Relaxed structures: La2Ir3PtSn4

One point defect at a time was put into La2Ir3PtSn4: Sn vacancy (site 2 of 3); Sn vacancy (site 3 of 3); Pt interstitial. The perfect cell has 30 atoms. Its lattice was held, and the atoms relaxed.

A neutral Sn vacancy (site 2 of 3) in La2Ir3PtSn4 (P-4m2), 30-atom cell, relaxed in r2SCAN:
{"group": "C222", "cell": {"a": 6.38, "b": 19.14, "c": 10.871}, "sites": [["Ir", "2a", 0, 0, 0], ["Ir", "4g", 0, 0.3279, 0], ["Ir", "4k", 0.25, 0.25, 0.3826], ["Ir", "8l", 0.2469, 0.0788, 0.6376], ["La", "4k", 0.25, 0.25, 0.738], ["La", "8l", 0.2461, 0.0781, 0.2534], ["Pt", "2b", 0, 0.5, 0], ["Pt", "4g", 0, 0.1729, 0], ["Sn", "2c", 0, 0.5, 0.5], ["Sn", "4h", 0, 0.1573, 0.5], ["Sn", "4h", 0, 0.338, 0.5], ["Sn", "4k", 0.25, 0.25, 0.1437], ["Sn", "8l", 0.2498, 0.4131, 0.8747]]}

A neutral Sn vacancy (site 2 of 3) in La2Ir3PtSn4 (P-4m2), 30-atom cell, relaxed in PBEsol:
{"group": "C222", "cell": {"a": 6.318, "b": 18.953, "c": 10.86}, "sites": [["Ir", "2a", 0, 0, 0], ["Ir", "4g", 0, 0.3269, 0], ["Ir", "4k", 0.25, 0.25, 0.3841], ["Ir", "8l", 0.2427, 0.0767, 0.6379], ["La", "4k", 0.25, 0.25, 0.7361], ["La", "8l", 0.2457, 0.0778, 0.2522], ["Pt", "2b", 0, 0.5, 0], ["Pt", "4g", 0, 0.1732, 0], ["Sn", "2c", 0, 0.5, 0.5], ["Sn", "4h", 0, 0.1567, 0.5], ["Sn", "4h", 0, 0.3394, 0.5], ["Sn", "4k", 0.25, 0.25, 0.1465], ["Sn", "8l", 0.2491, 0.4126, 0.8739]]}

A neutral Sn vacancy (site 3 of 3) in La2Ir3PtSn4 (P-4m2), 30-atom cell, relaxed in r2SCAN:
29
Lattice="-4.5114 -4.5114 0 -9.0228 4.5114 0 0 0 -10.8706" pbc="T T T"
Pt -6.712 -2.2 -10.866
Ir -4.674 -0.057 -10.716
Sn -11.268 0.03 -9.68
Sn -2.371 -0.122 -9.537
Sn -6.841 0.15 -9.378
La -4.64 -2.319 -8.19
La -8.985 -2.24 -8.182
La -9.073 2.333 -8.067
Ir -11.308 0.003 -7.017
Ir -2.256 0.014 -6.895
Ir -6.812 0.001 -6.787
Sn -4.491 -4.477 -5.424
Sn -2.298 -2.262 -5.438
Sn -9.104 -0.019 -5.423
Sn -4.519 -0.002 -5.355
Sn -6.779 2.288 -5.406
Sn -6.783 -2.267 -5.349
Ir -9.064 2.265 -4.012
Ir -4.491 -2.269 -3.879
Ir -4.549 2.269 -3.873
La -11.253 -0.032 -2.576
La -6.975 -0.014 -2.636
La -2.006 0.041 -2.597
Sn -4.158 -2.178 -1.243
Sn -4.73 2.143 -1.224
Pt -10.383 2.186 -0.253
Pt -7.625 2.351 -0.167
Ir -8.892 -0.024 -0.137
Ir -0.14 0.048 -0.072

A neutral Sn vacancy (site 3 of 3) in La2Ir3PtSn4 (P-4m2), 30-atom cell, relaxed in PBEsol:
29
Lattice="-4.4673 -4.4673 0 -8.9346 4.4673 0 0 0 -10.8602" pbc="T T T"
Ir -4.75 -0.01 -10.688
Sn -11.073 0.067 -9.67
Sn -2.393 -0.151 -9.604
Sn -6.891 0.069 -9.295
La -4.607 -2.375 -8.224
La -4.501 2.126 -8.128
La -8.979 2.379 -8.093
Ir -11.219 -0.003 -7.006
Ir -2.229 -0.009 -6.95
Ir -6.738 0.026 -6.732
Sn -4.469 -4.461 -5.391
Sn -6.704 -2.265 -5.374
Sn -2.268 -2.241 -5.426
Sn -9.03 0.01 -5.409
Sn -4.456 -0.025 -5.341
Sn -6.761 2.277 -5.341
Ir -8.959 -2.218 -3.902
Ir -9.026 2.242 -3.863
Ir -4.44 -2.269 -3.844
La -6.85 -0.06 -2.668
La -11.154 -0.013 -2.556
La -1.985 0.099 -2.566
Sn -4.68 2.13 -1.268
Sn -4.074 -2.105 -1.208
Pt -10.225 2.217 -0.351
Ir -8.765 0.02 -0.252
Pt -7.438 2.332 -0.161
Ir -4.544 -4.394 -0.033
Pt -6.65 -2.182 -0.027

A neutral Pt interstitial in La2Ir3PtSn4 (P-4m2), 30-atom cell, relaxed in r2SCAN:
31
Lattice="-4.5114 -4.5114 0 -9.0228 4.5114 0 0 0 -10.8706" pbc="T T T"
Pt -11.201 2.265 -10.862
Pt -6.752 -2.353 -10.819
Pt -6.58 2.305 -10.825
Ir -13.501 0.017 -10.718
Sn -6.695 -0.019 -9.553
Sn -11.228 0.042 -9.391
Sn -2.21 -0.059 -9.345
La -8.919 2.27 -8.16
La -8.963 -2.251 -8.145
La -4.488 -2.299 -8.143
Ir -6.706 0.003 -6.991
Ir -11.235 -0.033 -6.82
Ir -2.151 0.035 -6.784
Sn -8.907 -0.019 -5.558
Sn -4.497 0.024 -5.57
Sn -6.697 -2.197 -5.455
Sn -11.2 2.248 -5.472
Sn -6.705 2.208 -5.463
Sn -13.453 -0.005 -5.423
Ir -8.96 -2.256 -4.042
Ir -4.438 -2.113 -4.011
Ir -8.944 2.114 -3.99
La -10.743 0.036 -2.78
La -6.682 0.016 -2.756
La -2.627 -0.028 -2.818
Pt -13.452 0.005 -2.722
Sn -8.918 -2.247 -1.431
Sn -4.504 -2.254 -1.323
Sn -8.858 2.278 -1.296
Ir -9.019 -0.011 -0.007
Ir -4.381 0.024 -0.014

A neutral Pt interstitial in La2Ir3PtSn4 (P-4m2), 30-atom cell, relaxed in PBEsol:
31
Lattice="-4.4673 -4.4673 0 -8.9346 4.4673 0 0 0 -10.8602" pbc="T T T"
Pt -6.706 -2.331 -10.798
Pt -6.497 2.29 -10.809
Ir -13.376 0.019 -10.72
Sn -6.62 -0.016 -9.534
Sn -11.116 0.055 -9.382
Sn -2.192 -0.063 -9.319
La -8.824 2.249 -8.159
La -4.449 -2.279 -8.134
La -8.874 -2.222 -8.126
Ir -6.644 0.002 -6.989
Ir -11.138 -0.032 -6.829
Ir -2.115 0.035 -6.778
Sn -8.831 -0.017 -5.556
Sn -4.447 0.022 -5.572
Sn -11.088 2.223 -5.463
Sn -6.649 2.188 -5.461
Sn -6.627 -2.175 -5.446
Sn -13.317 -0.006 -5.399
Ir -8.878 -2.235 -4.051
Ir -4.393 -2.089 -3.995
Ir -8.857 2.084 -3.965
La -10.633 0.037 -2.774
La -6.62 0.018 -2.767
La -2.604 -0.036 -2.825
Pt -13.318 0.002 -2.706
Sn -8.829 -2.232 -1.465
Sn -4.482 -2.214 -1.328
Sn -8.76 2.237 -1.29
Ir -8.92 -0.038 -0.002
Ir -4.331 0.037 -0.012
Pt -11.1 2.254 -0.002
